Crystal record: Mo2O2IBr3 (P1)

This crystal was built from NbOBr2 (C2) by replacing 25% of the Br by I in an ordered pattern, then replacing Nb by Mo.

Method
Our DFT code relaxed the cell in r2SCAN+rVV10, with our DFT code's soft PAW datasets, plane waves to 500 eV, Gaussian smearing of 0.1 eV. That geometry also served for the hybrid HSE06 (our DFT code).

Computing times, on virtual CPUs of a shared AMD EPYC server
Method | k-points | One run
r2SCAN+rVV10 (our DFT code) | 9×5×5 | 2.5 min on 2 CPUs
r2SCAN+rVV10 (VASP) | 9×5×5 | not given
r2SCAN (our DFT code) | 9×5×5 | 94 s on 2 CPUs
TM (VASP) | 9×5×5 | not given
HISS (our DFT code) | 5×3×3 | 5.2 min on 2 CPUs
HSE06 (our DFT code) | 9×5×5 | 3 min on 8 CPUs
PBEsol+DMFT (w2dynamics) | 10×6×6 | not given
One run is the wall time to compute the 8-atom cell from scratch, at fixed geometry with those k-points, plus any analysis of its bands, orbitals and charges, which differs between methods. DMFT's k-points and times are for primitive cells, which can have fewer atoms, and one run covers its bands and all the iterations of its loop.

To within 0.02 Å, the relaxed crystal has the higher symmetry Cm. A machine-learned potential finds that this structure, once disturbed, distorts and gains at least 19 meV per atom. In a test of crystals so near a higher symmetry, about one in twenty had stopped over 1 meV per atom short of its minimum. r2SCAN+rVV10 tends to overstate a metal's moments. The formation energy's elemental references include the Br2 molecule and the I2 molecule. HSE06 tends to make a metal's bands too wide and its moments too large, so a GGA is often nearer to measurement. The density of states is a broadened average over interpolated bands, and can be 20% or more from the value at the Fermi level itself. Bulk Mo2O2IBr3 was computed with parallel spins. At its relaxed geometry under rVV10, the lower of two antiparallel starts ends within 15 meV per magnetic atom, so the true order is left open. A review of the runs doubts the spin moment per atom and density of states from LDA (SIESTA), as this method may have relaxed the cell to another structure than the given one.

Properties
Method | Formation energy (eV/atom) | Spin moment per atom (μB) | Volume per atom (Å³) | Density of states at E_F (states/eV per atom)
r2SCAN+rVV10 | −1.282 | 0.34 | 23.19 | 0.32
HSE06 | n/a | 0.35 | n/a | 0.19

It has no band gap in r2SCAN+rVV10, and the states at the Fermi level are mainly Mo d. It has none in HSE06 either. With 12×7×7 k-points in place of 9×5×5, r2SCAN+rVV10 gives a spin moment per atom of 0.40 μB and a density of states at E_F of 0.29 states/eV per atom. Local-orbital LDA in the program SIESTA disagrees on the spin moment per atom, giving 0.00 μB. Dynamical mean-field theory (PBEsol+DMFT in w2dynamics; U = 3.7 eV and J = 0.53 eV on Mo d; a static U of 3 eV on Br p and 3 eV on I p and 8 eV on O p) describes the paramagnet at 600 K. Such results depend on U and J, and some true Mott insulators stay metals. The paramagnet is a metal whose quasiparticles are damped, so its mass enhancement is rough. It has a mass enhancement of 2.4 and unscreened d moments of up to 1.1 μB.

Structure
The crystal is triclinic, P1 (No. 1), with a = 3.768 Å, b = 7.150 Å, c = 7.402 Å, α = 75.2°, β = 90.0°, γ = 74.7°. Its sites are O (0.531, 0.994, 0.747), (0.529, 0.997, 0.255); I (0.876, 0.303, 0.925); Br (0.166, 0.724, 0.070), (0.890, 0.275, 0.433), (0.171, 0.714, 0.569); Mo (0.030, 0.996, 0.747), (0.029, 0.998, 0.254).